Relaxed structures: Zr6CN

In Zr6CN, one N atom in 4 was replaced by B or P. All runs used one cell of 32 atoms, in which the atoms and the lattice relaxed.

Zr6CN (P-31c), relaxed in r2SCAN+rVV10:
{"group": "P-31c", "cell": {"a": 5.7, "c": 10.561}, "sites": [["C", "2d", "1/3", "2/3", 0.75], ["N", "2b", 0, 0, 0], ["Zr", "12i", 0.0144, 0.3324, 0.6236]]}

Zr6CN (P-31c), relaxed in HSE06:
{"group": "P-31c", "cell": {"a": 5.699, "c": 10.554}, "sites": [["C", "2d", "1/3", "2/3", 0.75], ["N", "2b", 0, 0, 0], ["Zr", "12i", 0.0161, 0.3326, 0.6236]]}

B substituting for N in Zr6CN (P-31c), 1 in 4, relaxed in r2SCAN:
{"group": "P-3", "cell": {"a": 5.731, "c": 21.311}, "sites": [["B", "1a", 0, 0, 0], ["C", "2d", "1/3", "2/3", 0.1271], ["C", "2d", "1/3", "2/3", 0.6239], ["N", "1b", 0, 0, 0.5], ["N", "2c", 0, 0, 0.2519], ["Zr", "6g", 0.0082, 0.3404, 0.0649], ["Zr", "6g", 0.015, 0.683, 0.1908], ["Zr", "6g", 0.0158, 0.3326, 0.5613], ["Zr", "6g", 0.0159, 0.6832, 0.6867]]}

B substituting for N in Zr6CN (P-31c), 1 in 4, relaxed in PBEsol:
{"group": "P-3", "cell": {"a": 5.661, "c": 21.096}, "sites": [["B", "1a", 0, 0, 0], ["C", "2d", "1/3", "2/3", 0.1271], ["C", "2d", "1/3", "2/3", 0.624], ["N", "1b", 0, 0, 0.5], ["N", "2c", 0, 0, 0.2517], ["Zr", "6g", 0.0061, 0.341, 0.0648], ["Zr", "6g", 0.0138, 0.6818, 0.1906], ["Zr", "6g", 0.0141, 0.3324, 0.5613], ["Zr", "6g", 0.0142, 0.6816, 0.6869]]}

B substituting for N in Zr6CN (P-31c), 1 in 4, relaxed in r2SCAN+rVV10:
{"group": "P-3", "cell": {"a": 5.715, "c": 21.258}, "sites": [["B", "1a", 0, 0, 0], ["C", "2d", "1/3", "2/3", 0.1271], ["C", "2d", "1/3", "2/3", 0.624], ["N", "1b", 0, 0, 0.5], ["N", "2c", 0, 0, 0.2519], ["Zr", "6g", 0.0074, 0.3406, 0.0649], ["Zr", "6g", 0.0142, 0.6823, 0.1908], ["Zr", "6g", 0.015, 0.3325, 0.5613], ["Zr", "6g", 0.0151, 0.6825, 0.6867]]}

B substituting for N in Zr6CN (P-31c), 1 in 4, relaxed in HSE06:
{"group": "P-3", "cell": {"a": 5.714, "c": 21.253}, "sites": [["B", "1a", 0, 0, 0], ["C", "2d", "1/3", "2/3", 0.1269], ["C", "2d", "1/3", "2/3", 0.6239], ["N", "1b", 0, 0, 0.5], ["N", "2c", 0, 0, 0.2519], ["Zr", "6g", 0.009, 0.3408, 0.0649], ["Zr", "6g", 0.0148, 0.6831, 0.1909], ["Zr", "6g", 0.0166, 0.3327, 0.5612], ["Zr", "6g", 0.017, 0.6842, 0.6867]]}

P substituting for N in Zr6CN (P-31c), 1 in 4, relaxed in r2SCAN:
{"group": "P-3", "cell": {"a": 5.748, "c": 21.538}, "sites": [["C", "2d", "1/3", "2/3", 0.1318], ["C", "2d", "1/3", "2/3", 0.6223], ["N", "1b", 0, 0, 0.5], ["N", "2c", 0, 0, 0.2552], ["P", "1a", 0, 0, 0], ["Zr", "6g", 0.0064, 0.3517, 0.0716], ["Zr", "6g", 0.0156, 0.6847, 0.1943], ["Zr", "6g", 0.0161, 0.3325, 0.5606], ["Zr", "6g", 0.0163, 0.6835, 0.6843]]}

P substituting for N in Zr6CN (P-31c), 1 in 4, relaxed in PBEsol:
{"group": "P-3", "cell": {"a": 5.676, "c": 21.345}, "sites": [["C", "2d", "1/3", "2/3", 0.1325], ["C", "2d", "1/3", "2/3", 0.6223], ["N", "1b", 0, 0, 0.5], ["N", "2c", 0, 0, 0.2553], ["P", "1a", 0, 0, 0], ["Zr", "6g", 0.0047, 0.3532, 0.0713], ["Zr", "6g", 0.0143, 0.6833, 0.1944], ["Zr", "6g", 0.0145, 0.6819, 0.6843], ["Zr", "6g", 0.0145, 0.3324, 0.5605]]}

P substituting for N in Zr6CN (P-31c), 1 in 4, relaxed in r2SCAN+rVV10:
{"group": "P-3", "cell": {"a": 5.732, "c": 21.485}, "sites": [["C", "2d", "1/3", "2/3", 0.1318], ["C", "2d", "1/3", "2/3", 0.6223], ["N", "1b", 0, 0, 0.5], ["N", "2c", 0, 0, 0.2552], ["P", "1a", 0, 0, 0], ["Zr", "6g", 0.0058, 0.3519, 0.0714], ["Zr", "6g", 0.0148, 0.684, 0.1943], ["Zr", "6g", 0.0153, 0.3323, 0.5606], ["Zr", "6g", 0.0155, 0.6828, 0.6843]]}

P substituting for N in Zr6CN (P-31c), 1 in 4, relaxed in HSE06:
{"group": "P-3", "cell": {"a": 5.73, "c": 21.471}, "sites": [["C", "2d", "1/3", "2/3", 0.1316], ["C", "2d", "1/3", "2/3", 0.6224], ["N", "1b", 0, 0, 0.5], ["N", "2c", 0, 0, 0.2551], ["P", "1a", 0, 0, 0], ["Zr", "6g", 0.0081, 0.352, 0.0715], ["Zr", "6g", 0.016, 0.685, 0.1941], ["Zr", "6g", 0.0169, 0.3325, 0.5606], ["Zr", "6g", 0.0172, 0.6843, 0.6844]]}
